Mo4SSeTe6 (P3m1)

The starting structure is that of MoTe2 (P6_3/mmc), with 1/8 of the Te replaced by Se and 1/8 of the Te replaced by S in one ordered arrangement.

rev-vdW-DF2: plane-wave DFT (VASP), gave the structure
HSE06@PBE: hybrid DFT (GPAW), at the rev-vdW-DF2 geometry

Computing times, on virtual CPUs of a shared server
Method | k-points | One run
rev-vdW-DF2 (VASP) | 8×8×1 | not given
HSE06@PBE (GPAW) | 5×5×1 | 2.5 min on 4 CPUs
One run is the wall time to compute the 12-atom cell from scratch, at fixed geometry with those k-points, plus any analysis of its bands, orbitals and charges, which differs between methods.

The HSE06@PBE k-mesh misses a band edge, which was reached by a step of 0.38 eV along the rev-vdW-DF2 bands. Spin-orbit coupling is left out of the properties listed below, though the crystal holds Te. The formation energy's elemental references include the S8 molecule.

The crystal is trigonal (P3m1). Its primitive cell in POSCAR format:
Mo4SSeTe6
1.0
1.7285 0 2.9939
-3.4571 0 0
0 -27.4461 0
S Se Mo Te
1 1 4 6
Direct
0 0 0.186
0.6667 0.3333 0.8133
0.6667 0.3333 0.1333
0 0 0.369
0.6667 0.3333 0.6279
0 0 0.8721
0.6667 0.3333 0.3017
0 0 0.0652
0.6667 0.3333 0.4362
0 0 0.5606
0 0 0.6951
0.6667 0.3333 0.9396

Band gap (eV): rev-vdW-DF2 gives 0.04, HSE06@PBE gives 0.55
Formation energy (eV/atom): rev-vdW-DF2 gives −0.371
Volume per atom (Å³): rev-vdW-DF2 gives 23.67

The rev-vdW-DF2 gap is so narrow that the bands may be crossed or inverted.